Relaxed structures: CoSn2

The outermost plane of Sn on both faces of a (101) film of CoSn2 was replaced by Si, Sc or Bi. The film has 12 atoms in its cell. They relaxed, at the in-plane lattice that an earlier step gave it.

A (101) film of CoSn2, about 8 Å thick, relaxed in PBEsol:
12
Lattice="5.1959 0.0029 0 -1.4055 5.0022 0 0 0 19.831" pbc="T T F"
Sn 3.235 3.063 6.522
Sn 0.903 0.862 7.004
Co 0.631 3.425 7.054
Sn 3.441 0.067 8.486
Co 2.114 2.352 8.983
Sn -0.489 2.998 9.272
Sn 0.928 0.607 10.559
Co 3.521 1.257 10.848
Sn 2.194 3.541 11.345
Co 5.004 0.183 12.777
Sn -0.464 2.744 12.827
Sn 2.4 0.545 13.309

A (101) film of CoSn2, about 8 Å thick, with Si for the outermost Sn, relaxed in PBEsol:
12
Lattice="5.1959 0.0029 0 -1.4055 5.0022 0 0 0 19.7868" pbc="T T F"
Sn 0.849 0.817 6.875
Si 3.343 3.037 6.989
Co 0.46 3.349 7.065
Sn 3.407 0.072 8.396
Co 2.163 2.39 8.881
Sn -0.458 2.991 9.365
Sn 0.897 0.614 10.422
Co 3.472 1.218 10.906
Sn 2.228 3.536 11.391
Co -0.021 0.256 12.722
Si 2.292 0.571 12.797
Sn -0.41 2.788 12.912

A (101) film of CoSn2, about 8 Å thick, with Sc for the outermost Sn, relaxed in PBEsol:
12
Lattice="5.1959 0.0029 0 -1.4055 5.0022 0 0 0 19.7868" pbc="T T F"
Sc 3.305 2.981 6.701
Sn 0.869 0.914 6.754
Co 0.592 3.457 7.036
Sn 3.401 0.106 8.417
Co 2.147 2.383 8.923
Sn -0.47 2.982 9.279
Sn 0.909 0.623 10.508
Co 3.488 1.225 10.863
Sn 2.234 3.502 11.37
Co 5.043 0.151 12.751
Sn -0.43 2.691 13.033
Sc 2.33 0.627 13.086

A (101) film of CoSn2, about 8 Å thick, with Bi for the outermost Sn, relaxed in PBEsol:
12
Lattice="5.1959 0.0029 0 -1.4055 5.0022 0 0 0 19.7868" pbc="T T F"
Bi 3.204 2.924 6.374
Sn 0.883 0.814 6.992
Co 0.611 3.43 7.073
Sn 3.462 0.049 8.47
Co 2.135 2.336 8.904
Sn -0.508 2.988 9.271
Sn 0.947 0.617 10.516
Co 3.5 1.272 10.883
Sn 2.173 3.559 11.317
Co 5.024 0.178 12.714
Sn -0.444 2.792 12.794
Bi 2.431 0.684 13.412
